Fe6Co4PdNi (P4mm)

The starting structure is that of CoFe (Pm-3m), with 1/6 of the Co replaced by Ni and 1/6 of the Co replaced by Pd in one ordered arrangement.

How was it computed?
We optimised the atoms and lattice with plane-wave PBEsol in our DFT code, keeping the symmetry. We then ran r2SCAN (VASP) and v2-sregTM (VASP) on the result. For comparison we relaxed it with the machine-learned potential SevenNet-0.

Computing times, on virtual CPUs of a shared Intel Xeon server
Method | k-points | One run
PBEsol (our DFT code) | 11×11×2 | 2.6 min on 2 CPUs
r2SCAN (VASP) | 11×11×2 | not given
v2-sregTM (VASP) | 11×11×2 | not given
HSEsol (our DFT code) | 10×10×2 | 2.3 min on 16 CPUs
HSE06 (our DFT code) | 10×10×2 | 4.4 min on 16 CPUs
SevenNet-0 | n/a | under 1 s on 1 CPU
One run is the wall time to compute the 12-atom cell from scratch, at fixed geometry with those k-points, plus any analysis of its bands, orbitals and charges, which differs between methods.

v2-sregTM is a simplified and regularised form of Tao and Mo's meta-GGA. The density of states is a broadened average over interpolated bands, and can be 20% or more from the value at the Fermi level itself. The spins were started parallel, and another order may lie lower.

What does the calculation predict?
Property | Method and value
Formation energy (eV/atom) | PBEsol gives 0.008, SevenNet-0 gives −0.041
Bulk modulus (GPa) | PBEsol gives 211, SevenNet-0 gives 108
Density of states within 0.4 eV of E_F (states/eV per atom) | PBEsol gives 0.93, r2SCAN gives 0.61, v2-sregTM gives 0.77
Shear modulus (GPa) | PBEsol gives 67, SevenNet-0 gives 42

Local-orbital PBEsol in the program CP2K has no result, as it didn't converge within the allowed steps.

What is known of its stability?
At 0 K, PBEsol finds no imaginary vibration at the zone centre.

Where are the atoms?
data_Fe6Co4PdNi
_symmetry_space_group_name_H-M 'P4mm'
_symmetry_Int_Tables_number 99
_cell_length_a 2.724
_cell_length_b 2.724
_cell_length_c 18.392
_cell_angle_alpha 90
_cell_angle_beta 90
_cell_angle_gamma 90
loop_
_atom_site_label
_atom_site_fract_x
_atom_site_fract_y
_atom_site_fract_z
Fe1 0 0 0.9831
Fe2 0 0 0.1808
Fe3 0 0 0.3401
Fe4 0 0 0.507
Fe5 0 0 0.6653
Fe6 0 0 0.8238
Co1 0.5 0.5 0.2618
Co2 0.5 0.5 0.5874
Co3 0.5 0.5 0.7445
Co4 0.5 0.5 0.9011
Ni1 0.5 0.5 0.423
Pd1 0.5 0.5 0.082